Relaxed structures: CaLa5Au6

One point defect at a time was put into CaLa5Au6: Au vacancy (next to 6 Au, 2 Ca and 6 La); Ca interstitial. The perfect cell has 24 atoms. Its lattice was held, and the atoms relaxed.

CaLa5Au6 (C2/m), relaxed in r2SCAN:
{"group": "C2/m", "cell": {"a": 9.192, "b": 15.886, "c": 5.317, "beta": 125.34}, "sites": [["Au", "4i", 0.2406, 0.5, 0.2411], ["Au", "8j", 0.2464, 0.3317, 0.746], ["Ca", "2a", 0, 0, 0], ["La", "2d", 0, 0.5, 0.5], ["La", "4g", 0, 0.331, 0], ["La", "4h", 0, 0.16, 0.5]]}

CaLa5Au6 (C2/m), relaxed in PBEsol:
{"group": "C2/m", "cell": {"a": 9.061, "b": 15.694, "c": 5.243, "beta": 125.35}, "sites": [["Au", "4i", 0.242, 0.5, 0.2423], ["Au", "8j", 0.2473, 0.3324, 0.747], ["Ca", "2a", 0, 0, 0], ["La", "2d", 0, 0.5, 0.5], ["La", "4g", 0, 0.3315, 0], ["La", "4h", 0, 0.1607, 0.5]]}

A neutral Au vacancy (next to 6 Au, 2 Ca and 6 La) in CaLa5Au6 (C2/m), 24-atom cell, relaxed in r2SCAN:
23
Lattice="5.3172 7.4982 0 5.3172 -7.4982 0 -2.6586 -3.7491 -7.943" pbc="T T T"
Au 2.58 -5.625 -5.365
La 5.322 -3.756 -5.403
La -0.003 -3.741 -5.359
La 5.307 -7.493 -5.27
Au 2.645 -1.85 -5.285
Au 2.745 1.843 -5.338
Au 7.984 -1.854 -5.239
La 5.326 -0.034 -5.232
Au 5.325 -5.603 -2.704
La 2.668 -3.783 -2.711
La 7.966 -3.744 -2.673
Au 5.304 1.899 -2.658
Au 0.087 -1.906 -2.605
Au 5.238 -1.876 -2.578
La 2.656 0.008 -2.584
La 7.981 -0.007 -2.54
La 5.321 -3.774 0
Au 7.967 -1.949 0
Ca 5.348 0.024 0
Ca 10.606 0.029 0
Au 2.676 1.856 0
Au 7.962 2.034 0
La 5.307 3.746 0

A neutral Au vacancy (next to 6 Au, 2 Ca and 6 La) in CaLa5Au6 (C2/m), 24-atom cell, relaxed in PBEsol:
23
Lattice="5.2427 7.3899 0 5.2427 -7.3899 0 -2.6213 -3.6949 -7.8468" pbc="T T T"
Au 2.559 -5.541 -5.286
La 0.001 -3.686 -5.291
La 5.246 -3.704 -5.325
Au 2.692 1.816 -5.257
La 5.233 -7.38 -5.215
Au 2.61 -1.819 -5.222
Au 7.875 -1.837 -5.212
La 5.252 -0.035 -5.176
La 2.631 -3.73 -2.671
Au 5.254 -5.532 -2.635
La 7.854 -3.685 -2.632
Au 0.071 -1.879 -2.59
Au 5.18 -1.846 -2.561
La 2.623 0.009 -2.556
Au 5.231 1.876 -2.625
La 7.867 -0.009 -2.522
La 5.234 -3.711 0
Au 7.853 -1.91 0
Ca 5.27 0.028 0
Ca 10.46 0.022 0
Au 2.63 1.854 0
Au 7.852 1.962 0
La 5.24 3.695 0

A neutral Ca interstitial in CaLa5Au6 (C2/m), 24-atom cell, relaxed in r2SCAN:
25
Lattice="5.3172 7.4982 0 5.3172 -7.4982 0 -2.6586 -3.7491 -7.943" pbc="T T T"
Au 5.887 -6.036 -7.907
Au 0.35 -5.397 -7.882
Ca 1.839 -2.807 -7.352
Au 2.615 -5.54 -5.839
La 5.319 -3.86 -5.624
Au 8.037 -2.017 -5.426
La -0.054 -0.184 -5.413
Au 2.455 1.647 -5.303
La -0.31 -4.177 -5.14
Au 2.93 -1.485 -5.145
La 5.569 -0.053 -4.995
La 2.405 -3.845 -3.166
Au 5.044 -2.413 -3.013
La 8.287 0.276 -3.004
Au 5.524 -5.55 -2.856
Au -0.06 -1.878 -2.728
La 2.711 3.785 -2.749
La 2.659 -0.04 -2.531
Au 5.362 1.633 -2.314
Ca 6.131 -1.1 -0.798
Au 7.62 1.493 -0.269
Au 2.093 2.146 -0.255
La 4.737 -4.119 -0.138
Ca 0.007 -0.076 -0.102
La 5.893 3.962 -0.08

A neutral Ca interstitial in CaLa5Au6 (C2/m), 24-atom cell, relaxed in PBEsol:
25
Lattice="5.2427 7.3899 0 5.2427 -7.3899 0 -2.6213 -3.6949 -7.8468" pbc="T T T"
Au 5.795 -6.022 -7.787
Au 0.344 -5.301 -7.778
Ca 1.795 -2.759 -7.245
Au 2.6 -5.467 -5.798
La 5.246 -3.818 -5.559
Au 7.933 -2.026 -5.414
La -0.067 -0.21 -5.299
Au 2.415 1.595 -5.24
Au 2.929 -1.449 -5.083
La -0.285 -4.147 -5.025
La 5.548 -0.046 -4.912
La 2.316 -3.797 -3.147
Au 4.935 -2.395 -2.976
La 8.147 0.303 -3.027
Au 5.451 -5.443 -2.817
La 2.688 3.758 -2.76
Au -0.07 -1.815 -2.642
La 2.62 -0.028 -2.498
Au 5.264 1.621 -2.257
Ca 6.067 -1.087 -0.81
Au 7.518 1.456 -0.275
Au 2.071 2.182 -0.271
La 4.644 -4.058 -0.153
Ca 0.002 -0.074 -0.104
La 5.84 3.908 -0.061
